SnGeC3 (Cm)

SnGeC3 was derived from SnGeSi3 (Cm; itself made from Si by substitution) by replacing Si by C.

How was it computed?
The geometry is from PBEsol (GPAW, 550 eV cutoff) under symmetry constraints. Values from the machine-learned potential PET-OMat-S follow a separate relaxation.

Computing times, on virtual CPUs of a shared server
Method | k-points | One run
PBEsol (GPAW) | 9×9×9 | 7.2 min on 8 CPUs
PET-OMat-S | n/a | under 1 s on 1 CPU
One run is the wall time to compute the 10-atom cell from scratch, at fixed geometry with those k-points, plus any analysis of its bands, orbitals and charges, which differs between methods.

A machine-learned potential finds that this structure, once disturbed, distorts and gains at least 148 meV per atom. The density of states is a broadened average over interpolated bands, and can be 20% or more from the value at the Fermi level itself. The formation energy's elemental references include diamond-cubic C.

Where are the atoms?
The crystal is monoclinic (Cm). Its primitive cell in fractional coordinates:
a, b, c = 3.243, 5.397, 7.578 Å; α, β, γ = 81.91°, 77.64°, 107.49°
C 0.6557 0.8785 0.5671
C 0.4527 0.0157 0.1102
C 0.6723 0.3001 0.9555
C 0.1228 0.519 0.2733
C 0.8127 0.6033 0.978
C 0.3119 0.7105 0.0867
Ge 0.0628 0.8507 0.7251
Ge 0.226 0.2588 0.8068
Sn 0.9087 0.0988 0.2815
Sn 0.5244 0.5147 0.4659

What is known of its stability?
At 0 K, PET-OMat-S finds it unstable, with imaginary vibration at the zone centre (down to 225i cm⁻¹). In PBEsol it is unstable against its elements.

What does the calculation predict?
Property | PBEsol | PET-OMat-S
Formation energy (eV/atom) | 1.014 | 1.010
Volume per atom (Å³) | 12.06 | 12.37
Density of states at E_F (states/eV per atom) | 0.06 | n/a

It has no band gap in PBEsol.